Relaxed structures: AgNCO

In AgNCO, one Ag atom in 8 was replaced by Ni or Sn. All runs used one cell of 32 atoms, in which the atoms and the lattice relaxed.

AgNCO (P21/m), relaxed in rev-vdW-DF2 (VASP):
{"group": "P2_1/m", "cell": {"a": 3.906, "b": 5.796, "c": 5.781, "beta": 109.74}, "sites": [["Ag", "2a", 0, 0, 0], ["C", "2e", 0.1447, 0.75, 0.2896], ["N", "2e", 0.2539, 0.75, 0.5077], ["O", "2e", 0.3682, 0.75, 0.736]]}

AgNCO (P21/m), relaxed in r2SCAN+rVV10 (VASP) (doubtful: it relaxed to a cell whose proportions differ from the given one's by over 8%):
{"group": "P2_1/m", "cell": {"a": 3.52, "b": 5.851, "c": 5.768, "beta": 107.71}, "sites": [["Ag", "2a", 0, 0, 0], ["C", "2e", 0.1436, 0.25, 0.2875], ["N", "2e", 0.2512, 0.25, 0.5022], ["O", "2e", 0.3646, 0.25, 0.7284]]}

Ni substituting for Ag in AgNCO (P21/m), 1 in 8, spin-polarized, relaxed in rev-vdW-DF2 (VASP):
32
Lattice="-6.1742 -5.5247 -0.005 -1.6919 5.1093 -5.513 1.9055 -5.3642 -5.8206" pbc="T T T"
C -5.838 -4.296 -10.135
N -1.849 -2.816 -9.93
O -1.868 -1.577 -9.891
Ag 0.048 -0.321 -8.555
C -2.226 -7.143 -7.185
O -4.19 -4.257 -7.148
O -1.85 1.223 -7.147
N -4.016 -3.031 -7.036
C 0.126 -1.829 -7.012
N 0.169 -3.01 -6.909
C -3.818 -1.867 -6.931
N -1.831 2.457 -6.936
O 0.203 -4.263 -6.841
Ag -2.297 -5.562 -5.753
Ag 0.107 -0.127 -5.667
Ag -3.664 -0.217 -5.585
O -6.163 -1.517 -4.498
N -4.13 -8.237 -4.402
C -2.142 -3.913 -4.407
N -6.129 -2.769 -4.429
C -6.086 -3.95 -4.326
N -1.945 -2.749 -4.303
O -4.111 -7.002 -4.192
O -1.771 -1.523 -4.19
C -3.735 1.363 -4.153
Ag -2.134 -5.444 -2.913
Ag -6.008 -5.458 -2.784
Ag -3.933 -0.208 -2.759
O -4.093 -4.203 -1.448
N -4.112 -2.963 -1.409
C -0.123 -1.484 -1.204
Ni 0 0 0
